Relaxed structures: NiFe

The amount of Co in NiFe was varied, by putting it in place of one Ni atom (site 1 of 4) in cells of 32 and 8 atoms. In each cell the atoms and the lattice relaxed.

NiFe (R3m), spin-polarized, relaxed in PBEsol:
{"group": "R3m", "cell": {"a": 2.474, "c": 48.916}, "sites": [["Fe", "3a", 0, 0, 0.1243], ["Fe", "3a", 0, 0, 0.3746], ["Fe", "3a", 0, 0, 0.5012], ["Fe", "3a", 0, 0, 0.6247], ["Ni", "3a", 0, 0, 0.2504], ["Ni", "3a", 0, 0, 0.7496], ["Ni", "3a", 0, 0, 0.8754], ["Ni", "3a", 0, 0, 0.9997]]}

Co substituting for Ni (site 1 of 4) in NiFe (R3m), 6.25% Co, spin-polarized, relaxed in PBEsol:
{"group": "R3m", "cell": {"a": 4.942, "c": 48.903}, "sites": [["Co", "3a", 0, 0, 0.9997], ["Fe", "3a", 0, 0, 0.1243], ["Fe", "3a", 0, 0, 0.3744], ["Fe", "3a", 0, 0, 0.5012], ["Fe", "3a", 0, 0, 0.6249], ["Fe", "9b", 0, 0.5, 0.1243], ["Fe", "9b", 0.0004, 0.5002, 0.3746], ["Fe", "9b", 0.1667, 0.3333, 0.8346], ["Fe", "9b", 0.1668, 0.3337, 0.958], ["Ni", "3a", 0, 0, 0.2504], ["Ni", "3a", 0, 0, 0.7496], ["Ni", "3a", 0, 0, 0.8754], ["Ni", "9b", 0, 0.5, 0.9997], ["Ni", "9b", 0.0001, 0.5, 0.7495], ["Ni", "9b", 0.1667, 0.3334, 0.2088], ["Ni", "9b", 0.1667, 0.3334, 0.5838]]}

Co substituting for Ni (site 1 of 4) in NiFe (R3m), 6.25% Co, spin-polarized, relaxed in r2SCAN:
{"group": "R3m", "cell": {"a": 5.031, "c": 49.241}, "sites": [["Co", "3a", 0, 0, 0.9997], ["Fe", "3a", 0, 0, 0.1243], ["Fe", "3a", 0, 0, 0.3742], ["Fe", "3a", 0, 0, 0.5014], ["Fe", "3a", 0, 0, 0.6249], ["Fe", "9b", 0.0002, 0.5001, 0.1244], ["Fe", "9b", 0.0014, 0.5007, 0.3748], ["Fe", "9b", 0.1667, 0.3334, 0.8347], ["Fe", "9b", 0.1674, 0.3347, 0.9578], ["Ni", "3a", 0, 0, 0.2501], ["Ni", "3a", 0, 0, 0.7498], ["Ni", "3a", 0, 0, 0.8756], ["Ni", "9b", 0.0006, 0.5003, 0.2503], ["Ni", "9b", 0.1667, 0.3334, 0.2089], ["Ni", "9b", 0.1668, 0.3336, 0.333], ["Ni", "9b", 0.1672, 0.3343, 0.0828]]}

Co substituting for Ni (site 1 of 4) in NiFe (R3m), 25% Co, spin-polarized, relaxed in PBEsol:
8
Lattice="-2.4779 0 0 1.2389 -2.1459 0 1.2389 0.7153 16.2618" pbc="T T T"
Co 0 0 0.013
Fe -1.239 -0.715 2.042
Ni 0 -1.431 4.04
Ni 0 0 6.076
Fe -1.239 -0.715 8.071
Fe 0 -1.431 10.199
Ni 0 0 12.223
Fe 1.239 -0.715 14.251

Co substituting for Ni (site 1 of 4) in NiFe (R3m), 25% Co, spin-polarized, relaxed in r2SCAN:
8
Lattice="-2.5223 0 0 1.2612 -2.1844 0 1.2612 0.7281 16.4011" pbc="T T T"
Co 0 0 0.018
Fe -1.261 -0.728 2.083
Ni 0 -1.456 4.087
Ni 0 0 6.122
Fe -1.261 -0.728 8.132
Fe 0 -1.456 10.281
Ni 0 0 12.325
Fe 1.261 -0.728 14.357
